Computed properties of PbHgSSe (P4/mmm)

This crystal was derived from PbCdSSe (Pmm2; itself made from PbS by substitution) by replacing Cd by Hg.

How was it computed?
PBEsol: plane-wave DFT (GPAW), gave the structure
MACE-MPA-0: machine-learned potential, relaxed for itself
r2SCAN: meta-GGA DFT (VASP), relaxed for itself

Computing times, on virtual CPUs of a shared server
Method | k-points | One run
PBEsol (GPAW) | 9×6×9 | 68 s on 2 CPUs
r2SCAN (VASP) | 9×6×9 | not given
MACE-MPA-0 | n/a | under 1 s on 1 CPU
One run is the wall time to compute the 4-atom cell from scratch, at fixed geometry with those k-points, plus any analysis of its bands, orbitals and charges, which differs between methods.

A machine-learned potential finds that this structure, once disturbed, distorts and gains at least 46 meV per atom. The density of states is a broadened average over interpolated bands, and can be 20% or more from the value at the Fermi level itself. PBEsol: This metal's phonons change too much with the k-mesh or smearing to give. The formation energy's elemental references include the S8 molecule.

Where are the atoms?
The crystal is tetragonal (P4/mmm). Its primitive cell in JSON:
{"lattice_angstrom": [[4.062, 0.0, 0.0], [0.0, 5.8762, 0.0], [0.0, 0.0, 4.062]], "species": ["S", "Se", "Hg", "Pb"], "fractional": [[0.0, 0.5, 0.25], [0.5, 0.0, 0.75], [0.0, 0.0, 0.25], [0.5, 0.5, 0.75]]}

What is known of its stability?
At 0 K, PBEsol finds no imaginary vibration at the zone centre, though MACE-MPA-0 finds it unstable, with imaginary vibration at the zone centre (down to 51i cm⁻¹).

What does the calculation predict?
Formation energy (eV/atom): PBEsol gives −0.315, MACE-MPA-0 gives −0.281, r2SCAN gives −0.371
Volume per atom (Å³): PBEsol gives 24.24, MACE-MPA-0 gives 26.12, r2SCAN gives 25.07
Bulk modulus (GPa): MACE-MPA-0 gives 43
Density of states at E_F (states/eV per atom): PBEsol gives 0.26, r2SCAN gives 0.24

It has no band gap in PBEsol.